Relaxed structures: CsMn2P2

The amount of Cu in CsMn2P2 was varied, by putting it in place of one Mn atom in cells of 25 and 10 atoms. In each cell the atoms and the lattice relaxed.

CsMn2P2 (I4/mmm), spin-polarized, relaxed in PBE (VASP):
{"group": "I4/mmm", "cell": {"a": 3.816, "c": 14.797}, "sites": [["Cs", "2a", 0, 0, 0], ["Mn", "4d", 0, 0.5, 0.25], ["P", "4e", 0, 0, 0.3336]]}

Cu substituting for Mn in CsMn2P2 (I4/mmm), 10% Cu, spin-polarized, relaxed in PBE (VASP):
{"group": "I-4", "cell": {"a": 8.525, "c": 14.791}, "sites": [["Cs", "2a", 0, 0, 0], ["Cs", "8g", 0.0991, 0.3015, 0.4992], ["Cu", "2c", 0, 0.5, 0.25], ["Mn", "2d", 0, 0.5, 0.75], ["Mn", "8g", 0.0935, 0.7998, 0.7496], ["Mn", "8g", 0.1011, 0.7985, 0.2508], ["P", "4e", 0, 0, 0.3344], ["P", "8g", 0.1042, 0.2879, 0.1666], ["P", "8g", 0.1045, 0.3003, 0.8344]]}

Cu substituting for Mn in CsMn2P2 (I4/mmm), 25% Cu, spin-polarized, relaxed in PBE (VASP) (doubtful):
10
Lattice="3.908 3.908 0 3.9081 -3.9081 0 -1.954 -1.954 -7.292" pbc="T T T"
P 3.835 -3.907 -4.846
P 3.981 -0.001 -4.846
Mn 1.954 -3.908 -3.646
Mn 0 -1.954 -3.646
Mn 3.908 -1.954 -3.646
Cu 1.954 0 -3.646
P 1.955 -2.027 -2.446
P 5.861 -1.881 -2.446
Cs 0.012 -0.012 0
Cs 3.896 0.012 0
